Relaxed structures: AlN

The outermost plane of Al on both faces of a (10-10) film of AlN was replaced by B, Sc or In. The film has 12 atoms in its cell. They relaxed, at the in-plane lattice that an earlier step gave it.

A (10-10) film of AlN, about 8 Å thick, relaxed in PBEsol (VASP):
12
Lattice="3.1137 0 0 0 4.9836 0 0 0 19.2918" pbc="T T F"
N 1.557 1.859 6.544
Al 1.557 0.103 6.771
Al 0 2.44 7.309
N 0 4.339 7.397
N 0 1.873 9.197
Al 0 4.96 9.254
Al 1.557 2.469 10.038
N 1.557 4.365 10.095
N 1.557 1.847 11.894
Al 1.557 4.932 11.982
Al 0 2.595 12.521
N 0 4.35 12.748

A (10-10) film of AlN, about 8 Å thick, with B for the outermost Al, relaxed in PBEsol (VASP):
12
Lattice="3.1137 0 0 0 4.9836 0 0 0 19.2048" pbc="T T F"
N 1.557 1.559 6.79
B 1.557 0.181 6.946
Al 0 2.436 7.34
N 0 4.407 7.253
Al 0 0.052 9.145
N 0 1.955 9.215
N 1.557 4.446 9.99
Al 1.557 2.544 10.059
Al 1.557 4.928 11.865
N 1.557 1.916 11.951
B 0 2.672 12.259
N 0 4.051 12.415

A (10-10) film of AlN, about 8 Å thick, with Sc for the outermost Al, relaxed in PBEsol (VASP):
12
Lattice="3.1137 0 0 0 4.9836 0 0 0 19.2048" pbc="T T F"
Sc 1.557 4.917 6.294
N 1.557 1.945 6.377
Al 0 2.429 7.286
N 0 4.368 7.407
N 0 1.905 9.124
Al 0 0.011 9.198
Al 1.557 2.502 10.007
N 1.557 4.396 10.08
N 1.557 1.876 11.798
Al 1.557 4.921 11.919
N 0 4.437 12.828
Sc 0 2.425 12.911

A (10-10) film of AlN, about 8 Å thick, with In for the outermost Al, relaxed in PBEsol (VASP):
12
Lattice="3.1137 0 0 0 4.9836 0 0 0 19.2048" pbc="T T F"
In 1.557 0 6.306
N 1.557 2.07 6.306
Al 0 2.436 7.256
N 0 4.275 7.477
N 0 1.845 9.095
Al 0 4.947 9.234
Al 1.557 2.455 9.971
N 1.557 4.337 10.11
N 1.557 1.783 11.728
Al 1.557 4.928 11.949
In 0 2.492 12.899
N 0 4.562 12.898
